Relaxed structures: MgZn3S2Te2

In MgZn3S2Te2, one Mg atom in 6 (next to 3 S and 1 Te) was replaced by Al, Cu or Ga. All runs used one cell of 48 atoms, in which the atoms and the lattice relaxed.

MgZn3S2Te2 (P3m1), relaxed in r2SCAN+D3(BJ)-ATM (our DFT code):
{"group": "P3m1", "cell": {"a": 4.101, "c": 26.946}, "sites": [["Mg", "1a", 0, 0, 0.7439], ["Mg", "1c", "2/3", "1/3", 0.5163], ["S", "1a", 0, 0, 0.0205], ["S", "1a", 0, 0, 0.6534], ["S", "1b", "1/3", "2/3", 0.543], ["S", "1c", "2/3", "1/3", 0.9106], ["Te", "1a", 0, 0, 0.2784], ["Te", "1b", "1/3", "2/3", 0.1441], ["Te", "1b", "1/3", "2/3", 0.7899], ["Te", "1c", "2/3", "1/3", 0.4131], ["Zn", "1a", 0, 0, 0.1065], ["Zn", "1a", 0, 0, 0.3751], ["Zn", "1b", "1/3", "2/3", 0.2411], ["Zn", "1b", "1/3", "2/3", 0.6294], ["Zn", "1b", "1/3", "2/3", 0.8873], ["Zn", "1c", "2/3", "1/3", 0.9971]]}

MgZn3S2Te2 (P3m1), relaxed in HISS (our DFT code):
{"group": "P3m1", "cell": {"a": 4.115, "c": 27.043}, "sites": [["Mg", "1a", 0, 0, 0.2561], ["Mg", "1c", "2/3", "1/3", 0.4837], ["S", "1a", 0, 0, 0.3465], ["S", "1a", 0, 0, 0.9793], ["S", "1b", "1/3", "2/3", 0.457], ["S", "1c", "2/3", "1/3", 0.0894], ["Te", "1a", 0, 0, 0.7215], ["Te", "1b", "1/3", "2/3", 0.2105], ["Te", "1b", "1/3", "2/3", 0.8558], ["Te", "1c", "2/3", "1/3", 0.5869], ["Zn", "1a", 0, 0, 0.6246], ["Zn", "1a", 0, 0, 0.8933], ["Zn", "1b", "1/3", "2/3", 0.1131], ["Zn", "1b", "1/3", "2/3", 0.3708], ["Zn", "1b", "1/3", "2/3", 0.7587], ["Zn", "1c", "2/3", "1/3", 0.0031]]}

MgZn3S2Te2 (P3m1), relaxed in HSE06 (our DFT code):
{"group": "P3m1", "cell": {"a": 4.137, "c": 27.172}, "sites": [["Mg", "1a", 0, 0, 0.7437], ["Mg", "1b", "1/3", "2/3", 0.5165], ["S", "1a", 0, 0, 0.0206], ["S", "1a", 0, 0, 0.6536], ["S", "1b", "1/3", "2/3", 0.9102], ["S", "1c", "2/3", "1/3", 0.5429], ["Te", "1a", 0, 0, 0.2788], ["Te", "1b", "1/3", "2/3", 0.4136], ["Te", "1c", "2/3", "1/3", 0.1443], ["Te", "1c", "2/3", "1/3", 0.7889], ["Zn", "1a", 0, 0, 0.1067], ["Zn", "1a", 0, 0, 0.3758], ["Zn", "1b", "1/3", "2/3", 0.9967], ["Zn", "1c", "2/3", "1/3", 0.2415], ["Zn", "1c", "2/3", "1/3", 0.6293], ["Zn", "1c", "2/3", "1/3", 0.8864]]}

MgZn3S2Te2 (P3m1), relaxed in LDA (CP2K):
{"group": "P3m1", "cell": {"a": 4.065, "c": 26.734}, "sites": [["Mg", "1a", 0, 0, 0.7442], ["Mg", "1b", "1/3", "2/3", 0.5164], ["S", "1a", 0, 0, 0.0202], ["S", "1a", 0, 0, 0.6527], ["S", "1b", "1/3", "2/3", 0.9111], ["S", "1c", "2/3", "1/3", 0.5439], ["Te", "1a", 0, 0, 0.2778], ["Te", "1b", "1/3", "2/3", 0.4122], ["Te", "1c", "2/3", "1/3", 0.1435], ["Te", "1c", "2/3", "1/3", 0.7911], ["Zn", "1a", 0, 0, 0.1059], ["Zn", "1a", 0, 0, 0.3744], ["Zn", "1b", "1/3", "2/3", 0.9973], ["Zn", "1c", "2/3", "1/3", 0.2404], ["Zn", "1c", "2/3", "1/3", 0.6301], ["Zn", "1c", "2/3", "1/3", 0.8884]]}

Al substituting for Mg (next to 3 S and 1 Te) in MgZn3S2Te2 (P3m1), 1 in 6, spin-polarized, relaxed in r2SCAN (our DFT code) (doubtful: the k-mesh, or the interpolation on it, may be too coarse):
{"group": "P31m", "cell": {"a": 7.151, "c": 26.941}, "sites": [["Al", "1a", 0, 0, 0.5157], ["Mg", "2b", "1/3", "2/3", 0.5167], ["Mg", "3c", 0, 0.334, 0.7436], ["S", "1a", 0, 0, 0.9102], ["S", "2b", "1/3", "2/3", 0.9101], ["S", "3c", 0, 0.3333, 0.0206], ["S", "3c", 0, 0.3367, 0.6516], ["S", "3c", 0, 0.6851, 0.5412], ["Te", "1a", 0, 0, 0.4162], ["Te", "2b", "1/3", "2/3", 0.4138], ["Te", "3c", 0, 0.332, 0.2792], ["Te", "3c", 0, 0.6666, 0.1444], ["Te", "3c", 0, 0.6671, 0.7888], ["Zn", "1a", 0, 0, 0.9969], ["Zn", "2b", "1/3", "2/3", 0.9969], ["Zn", "3c", 0, 0.3333, 0.1062], ["Zn", "3c", 0, 0.3352, 0.3758], ["Zn", "3c", 0, 0.6658, 0.2412], ["Zn", "3c", 0, 0.6667, 0.8879], ["Zn", "3c", 0, 0.6725, 0.6312]]}

Al substituting for Mg (next to 3 S and 1 Te) in MgZn3S2Te2 (P3m1), 1 in 6, spin-polarized, relaxed in PBEsol (our DFT code) (doubtful: the k-mesh, or the interpolation on it, may be too coarse):
{"group": "P31m", "cell": {"a": 7.097, "c": 26.812}, "sites": [["Al", "1a", 0, 0, 0.5146], ["Mg", "2b", "1/3", "2/3", 0.5167], ["Mg", "3c", 0, 0.3336, 0.7435], ["S", "1a", 0, 0, 0.9104], ["S", "2b", "1/3", "2/3", 0.9104], ["S", "3c", 0, 0.3333, 0.0206], ["S", "3c", 0, 0.3367, 0.6511], ["S", "3c", 0, 0.686, 0.5414], ["Te", "1a", 0, 0, 0.4151], ["Te", "2b", "1/3", "2/3", 0.4136], ["Te", "3c", 0, 0.3321, 0.279], ["Te", "3c", 0, 0.6666, 0.1444], ["Te", "3c", 0, 0.6669, 0.7898], ["Zn", "1a", 0, 0, 0.9973], ["Zn", "2b", "1/3", "2/3", 0.9973], ["Zn", "3c", 0, 0.3333, 0.1061], ["Zn", "3c", 0, 0.3357, 0.3752], ["Zn", "3c", 0, 0.6657, 0.2408], ["Zn", "3c", 0, 0.6667, 0.8887], ["Zn", "3c", 0, 0.6727, 0.6313]]}

Al substituting for Mg (next to 3 S and 1 Te) in MgZn3S2Te2 (P3m1), 1 in 6, spin-polarized, relaxed in r2SCAN+D3(BJ)-ATM (our DFT code) (doubtful: the k-mesh, or the interpolation on it, may be too coarse):
{"group": "P31m", "cell": {"a": 7.119, "c": 26.808}, "sites": [["Al", "1a", 0, 0, 0.5155], ["Mg", "2b", "1/3", "2/3", 0.5171], ["Mg", "3c", 0, 0.3342, 0.7433], ["S", "1a", 0, 0, 0.91], ["S", "2b", "1/3", "2/3", 0.9099], ["S", "3c", 0, 0.3333, 0.0205], ["S", "3c", 0, 0.337, 0.6512], ["S", "3c", 0, 0.6862, 0.541], ["Te", "1a", 0, 0, 0.4162], ["Te", "2b", "1/3", "2/3", 0.4142], ["Te", "3c", 0, 0.332, 0.2794], ["Te", "3c", 0, 0.6666, 0.1445], ["Te", "3c", 0, 0.6673, 0.7887], ["Zn", "1a", 0, 0, 0.9969], ["Zn", "2b", "1/3", "2/3", 0.9969], ["Zn", "3c", 0, 0.3333, 0.1061], ["Zn", "3c", 0, 0.3355, 0.3759], ["Zn", "3c", 0, 0.6658, 0.2412], ["Zn", "3c", 0, 0.6667, 0.8879], ["Zn", "3c", 0, 0.6727, 0.6315]]}

Cu substituting for Mg (next to 3 S and 1 Te) in MgZn3S2Te2 (P3m1), 1 in 6, spin-polarized, relaxed in r2SCAN (our DFT code):
{"group": "P31m", "cell": {"a": 7.077, "c": 27.162}, "sites": [["Cu", "1a", 0, 0, 0.5192], ["Mg", "2b", "1/3", "2/3", 0.5195], ["Mg", "3c", 0, 0.3336, 0.7409], ["S", "1a", 0, 0, 0.9108], ["S", "2b", "1/3", "2/3", 0.9108], ["S", "3c", 0, 0.3333, 0.0209], ["S", "3c", 0, 0.3348, 0.6523], ["S", "3c", 0, 0.6786, 0.5409], ["Te", "1a", 0, 0, 0.4203], ["Te", "2b", "1/3", "2/3", 0.4138], ["Te", "3c", 0, 0.3325, 0.2799], ["Te", "3c", 0, 0.6665, 0.1449], ["Te", "3c", 0, 0.6668, 0.7897], ["Zn", "1a", 0, 0, 0.9965], ["Zn", "2b", "1/3", "2/3", 0.9965], ["Zn", "3c", 0, 0.3247, 0.3777], ["Zn", "3c", 0, 0.3333, 0.1061], ["Zn", "3c", 0, 0.6662, 0.2418], ["Zn", "3c", 0, 0.6667, 0.8864], ["Zn", "3c", 0, 0.672, 0.6253]]}

Cu substituting for Mg (next to 3 S and 1 Te) in MgZn3S2Te2 (P3m1), 1 in 6, spin-polarized, relaxed in PBEsol (our DFT code):
{"group": "P31m", "cell": {"a": 7.017, "c": 27.031}, "sites": [["Cu", "1a", 0, 0, 0.5185], ["Mg", "2b", "1/3", "2/3", 0.5197], ["Mg", "3c", 0, 0.3337, 0.7402], ["S", "1a", 0, 0, 0.9111], ["S", "2b", "1/3", "2/3", 0.9111], ["S", "3c", 0, 0.3333, 0.021], ["S", "3c", 0, 0.3352, 0.6513], ["S", "3c", 0, 0.6823, 0.5404], ["Te", "1a", 0, 0, 0.4212], ["Te", "2b", "1/3", "2/3", 0.4139], ["Te", "3c", 0, 0.3324, 0.2802], ["Te", "3c", 0, 0.6665, 0.1452], ["Te", "3c", 0, 0.6669, 0.7905], ["Zn", "1a", 0, 0, 0.9969], ["Zn", "2b", "1/3", "2/3", 0.9969], ["Zn", "3c", 0, 0.3238, 0.3776], ["Zn", "3c", 0, 0.3332, 0.1061], ["Zn", "3c", 0, 0.6662, 0.2418], ["Zn", "3c", 0, 0.6667, 0.887], ["Zn", "3c", 0, 0.6714, 0.6248]]}

Cu substituting for Mg (next to 3 S and 1 Te) in MgZn3S2Te2 (P3m1), 1 in 6, spin-polarized, relaxed in r2SCAN+D3(BJ)-ATM (our DFT code):
{"group": "P31m", "cell": {"a": 7.043, "c": 27.044}, "sites": [["Cu", "1a", 0, 0, 0.4811], ["Mg", "2b", "1/3", "2/3", 0.4805], ["Mg", "3c", 0, 0.6664, 0.2593], ["S", "1a", 0, 0, 0.0893], ["S", "2b", "1/3", "2/3", 0.0893], ["S", "3c", 0, 0.3212, 0.4593], ["S", "3c", 0, 0.6651, 0.348], ["S", "3c", 0, 0.6667, 0.9792], ["Te", "1a", 0, 0, 0.5794], ["Te", "2b", "1/3", "2/3", 0.5859], ["Te", "3c", 0, 0.3331, 0.2102], ["Te", "3c", 0, 0.3335, 0.8549], ["Te", "3c", 0, 0.6675, 0.7198], ["Zn", "1a", 0, 0, 0.0034], ["Zn", "2b", "1/3", "2/3", 0.0034], ["Zn", "3c", 0, 0.3284, 0.3747], ["Zn", "3c", 0, 0.3333, 0.1135], ["Zn", "3c", 0, 0.3338, 0.7582], ["Zn", "3c", 0, 0.6667, 0.8939], ["Zn", "3c", 0, 0.6753, 0.6223]]}

Ga substituting for Mg (next to 3 S and 1 Te) in MgZn3S2Te2 (P3m1), 1 in 6, relaxed in r2SCAN (our DFT code):
{"group": "P31m", "cell": {"a": 7.146, "c": 27.07}, "sites": [["Ga", "1a", 0, 0, 0.4857], ["Mg", "2b", "1/3", "2/3", 0.4831], ["Mg", "3c", 0, 0.6671, 0.2558], ["S", "1a", 0, 0, 0.0893], ["S", "2b", "1/3", "2/3", 0.0893], ["S", "3c", 0, 0.3356, 0.4564], ["S", "3c", 0, 0.6667, 0.9794], ["S", "3c", 0, 0.667, 0.3464], ["Te", "1a", 0, 0, 0.5887], ["Te", "2b", "1/3", "2/3", 0.5867], ["Te", "3c", 0, 0.3333, 0.8561], ["Te", "3c", 0, 0.3336, 0.2101], ["Te", "3c", 0, 0.6665, 0.7219], ["Zn", "1a", 0, 0, 0.0031], ["Zn", "2b", "1/3", "2/3", 0.0031], ["Zn", "3c", 0, 0.3317, 0.3698], ["Zn", "3c", 0, 0.3333, 0.7592], ["Zn", "3c", 0, 0.3334, 0.1127], ["Zn", "3c", 0, 0.6633, 0.6252], ["Zn", "3c", 0, 0.6667, 0.8936]]}

Ga substituting for Mg (next to 3 S and 1 Te) in MgZn3S2Te2 (P3m1), 1 in 6, relaxed in PBEsol (our DFT code):
{"group": "P31m", "cell": {"a": 7.093, "c": 26.897}, "sites": [["Ga", "1a", 0, 0, 0.4858], ["Mg", "2b", "1/3", "2/3", 0.4833], ["Mg", "3c", 0, 0.3333, 0.2563], ["S", "1a", 0, 0, 0.0891], ["S", "2b", "1/3", "2/3", 0.0891], ["S", "3c", 0, 0.3334, 0.9793], ["S", "3c", 0, 0.3342, 0.3475], ["S", "3c", 0, 0.6703, 0.4571], ["Te", "1a", 0, 0, 0.5877], ["Te", "2b", "1/3", "2/3", 0.5869], ["Te", "3c", 0, 0.333, 0.7217], ["Te", "3c", 0, 0.6666, 0.2096], ["Te", "3c", 0, 0.6667, 0.8558], ["Zn", "1a", 0, 0, 0.0028], ["Zn", "2b", "1/3", "2/3", 0.0028], ["Zn", "3c", 0, 0.3334, 0.8937], ["Zn", "3c", 0, 0.3363, 0.6253], ["Zn", "3c", 0, 0.6665, 0.7592], ["Zn", "3c", 0, 0.6667, 0.1121], ["Zn", "3c", 0, 0.6689, 0.3696]]}

Ga substituting for Mg (next to 3 S and 1 Te) in MgZn3S2Te2 (P3m1), 1 in 6, relaxed in r2SCAN+D3(BJ)-ATM (our DFT code):
{"group": "P31m", "cell": {"a": 7.112, "c": 26.952}, "sites": [["Ga", "1a", 0, 0, 0.4855], ["Mg", "2b", "1/3", "2/3", 0.4831], ["Mg", "3c", 0, 0.667, 0.2559], ["S", "1a", 0, 0, 0.0894], ["S", "2b", "1/3", "2/3", 0.0894], ["S", "3c", 0, 0.3349, 0.4566], ["S", "3c", 0, 0.6667, 0.9795], ["S", "3c", 0, 0.6668, 0.3466], ["Te", "1a", 0, 0, 0.5883], ["Te", "2b", "1/3", "2/3", 0.5865], ["Te", "3c", 0, 0.3333, 0.856], ["Te", "3c", 0, 0.3336, 0.2101], ["Te", "3c", 0, 0.6666, 0.7218], ["Zn", "1a", 0, 0, 0.003], ["Zn", "2b", "1/3", "2/3", 0.003], ["Zn", "3c", 0, 0.3318, 0.3697], ["Zn", "3c", 0, 0.3333, 0.7592], ["Zn", "3c", 0, 0.3334, 0.1126], ["Zn", "3c", 0, 0.6635, 0.6252], ["Zn", "3c", 0, 0.6667, 0.8937]]}

Ga substituting for Mg (next to 3 S and 1 Te) in MgZn3S2Te2 (P3m1), 1 in 6, relaxed in LDA (CP2K):
{"group": "P31m", "cell": {"a": 7.046, "c": 26.714}, "sites": [["Ga", "1a", 0, 0, 0.4857], ["Mg", "2b", "1/3", "2/3", 0.4834], ["Mg", "3c", 0, 0.6661, 0.2556], ["S", "1a", 0, 0, 0.0889], ["S", "2b", "1/3", "2/3", 0.0889], ["S", "3c", 0, 0.3271, 0.4564], ["S", "3c", 0, 0.6656, 0.3476], ["S", "3c", 0, 0.6666, 0.9797], ["Te", "1a", 0, 0, 0.5879], ["Te", "2b", "1/3", "2/3", 0.5875], ["Te", "3c", 0, 0.3329, 0.2089], ["Te", "3c", 0, 0.3333, 0.8564], ["Te", "3c", 0, 0.6669, 0.7222], ["Zn", "1a", 0, 0, 0.0027], ["Zn", "2b", "1/3", "2/3", 0.0028], ["Zn", "3c", 0, 0.3307, 0.3691], ["Zn", "3c", 0, 0.3334, 0.7598], ["Zn", "3c", 0, 0.3334, 0.1112], ["Zn", "3c", 0, 0.6647, 0.6257], ["Zn", "3c", 0, 0.6666, 0.8942]]}
